Relaxed structures: Zr3Ta3Al2C4

One point defect at a time was put into Zr3Ta3Al2C4: Al vacancy; Zr vacancy (6-fold site); Ta vacancy (6-fold site). The perfect cell has 36 atoms. Its lattice was held, and the atoms relaxed.

Zr3Ta3Al2C4 (P-3m1), relaxed in PBEsol (VASP):
{"group": "P-3m1", "cell": {"a": 3.195, "c": 19.303}, "sites": [["Al", "2c", 0, 0, 0.2533], ["C", "2d", "1/3", "2/3", 0.0662], ["C", "2d", "1/3", "2/3", 0.4255], ["Ta", "1a", 0, 0, 0], ["Ta", "2d", "1/3", "2/3", 0.6328], ["Zr", "1b", 0, 0, 0.5], ["Zr", "2d", "1/3", "2/3", 0.8685]]}

A neutral Al vacancy in Zr3Ta3Al2C4 (P-3m1), 36-atom cell, relaxed in r2SCAN (VASP):
{"group": "P31m", "cell": {"a": 5.567, "c": 19.407}, "sites": [["Al", "1a", 0, 0, 0.7462], ["Al", "2b", "1/3", "2/3", 0.254], ["Al", "2b", "1/3", "2/3", 0.7462], ["C", "3c", 0, 0.3325, 0.9354], ["C", "3c", 0, 0.3327, 0.5735], ["C", "3c", 0, 0.6631, 0.4216], ["C", "3c", 0, 0.6649, 0.0685], ["Ta", "1a", 0, 0, 0.0016], ["Ta", "2b", "1/3", "2/3", 0.0018], ["Ta", "3c", 0, 0.3348, 0.3657], ["Ta", "3c", 0, 0.6663, 0.6317], ["Zr", "1a", 0, 0, 0.499], ["Zr", "2b", "1/3", "2/3", 0.4986], ["Zr", "3c", 0, 0.336, 0.1336], ["Zr", "3c", 0, 0.6663, 0.8696]]}

A neutral Al vacancy in Zr3Ta3Al2C4 (P-3m1), 36-atom cell, relaxed in PBEsol (VASP):
{"group": "P31m", "cell": {"a": 5.533, "c": 19.303}, "sites": [["Al", "1a", 0, 0, 0.7464], ["Al", "2b", "1/3", "2/3", 0.2537], ["Al", "2b", "1/3", "2/3", 0.7465], ["C", "3c", 0, 0.3328, 0.9354], ["C", "3c", 0, 0.3328, 0.573], ["C", "3c", 0, 0.6634, 0.4222], ["C", "3c", 0, 0.6651, 0.0686], ["Ta", "1a", 0, 0, 0.0018], ["Ta", "2b", "1/3", "2/3", 0.0019], ["Ta", "3c", 0, 0.3352, 0.3659], ["Ta", "3c", 0, 0.6664, 0.6311], ["Zr", "1a", 0, 0, 0.4985], ["Zr", "2b", "1/3", "2/3", 0.4985], ["Zr", "3c", 0, 0.3356, 0.1333], ["Zr", "3c", 0, 0.6664, 0.8702]]}

A neutral Zr vacancy (6-fold site) in Zr3Ta3Al2C4 (P-3m1), 36-atom cell, relaxed in r2SCAN (VASP):
{"group": "P-31m", "cell": {"a": 5.567, "c": 19.407}, "sites": [["Al", "2e", 0, 0, 0.2533], ["Al", "4h", "1/3", "2/3", 0.2549], ["C", "6k", 0, 0.3333, 0.9338], ["C", "6k", 0, 0.3453, 0.5768], ["Ta", "1a", 0, 0, 0], ["Ta", "2c", "1/3", "2/3", 0], ["Ta", "6k", 0, 0.3208, 0.3701], ["Zr", "2d", "1/3", "2/3", 0.5], ["Zr", "6k", 0, 0.3335, 0.1316]]}

A neutral Zr vacancy (6-fold site) in Zr3Ta3Al2C4 (P-3m1), 36-atom cell, relaxed in PBEsol (VASP):
{"group": "P-31m", "cell": {"a": 5.533, "c": 19.303}, "sites": [["Al", "2e", 0, 0, 0.2532], ["Al", "4h", "1/3", "2/3", 0.2547], ["C", "6k", 0, 0.3332, 0.9337], ["C", "6k", 0, 0.3439, 0.576], ["Ta", "1a", 0, 0, 0], ["Ta", "2c", "1/3", "2/3", 0], ["Ta", "6k", 0, 0.3209, 0.3705], ["Zr", "2d", "1/3", "2/3", 0.5], ["Zr", "6k", 0, 0.3335, 0.1312]]}

A neutral Ta vacancy (6-fold site) in Zr3Ta3Al2C4 (P-3m1), 36-atom cell, relaxed in r2SCAN (VASP):
{"group": "P-31m", "cell": {"a": 5.567, "c": 19.407}, "sites": [["Al", "2e", 0, 0, 0.2547], ["Al", "4h", "1/3", "2/3", 0.2527], ["C", "6k", 0, 0.3333, 0.5749], ["C", "6k", 0, 0.3523, 0.9319], ["Ta", "2c", "1/3", "2/3", 0], ["Ta", "6k", 0, 0.3337, 0.3672], ["Zr", "1b", 0, 0, 0.5], ["Zr", "2d", "1/3", "2/3", 0.5], ["Zr", "6k", 0, 0.3212, 0.1283]]}

A neutral Ta vacancy (6-fold site) in Zr3Ta3Al2C4 (P-3m1), 36-atom cell, relaxed in PBEsol (VASP):
{"group": "P-31m", "cell": {"a": 5.533, "c": 19.303}, "sites": [["Al", "2e", 0, 0, 0.2542], ["Al", "4h", "1/3", "2/3", 0.2524], ["C", "6k", 0, 0.3333, 0.5746], ["C", "6k", 0, 0.3494, 0.9322], ["Ta", "2c", "1/3", "2/3", 0], ["Ta", "6k", 0, 0.3337, 0.3675], ["Zr", "1b", 0, 0, 0.5], ["Zr", "2d", "1/3", "2/3", 0.5], ["Zr", "6k", 0, 0.3218, 0.1279]]}
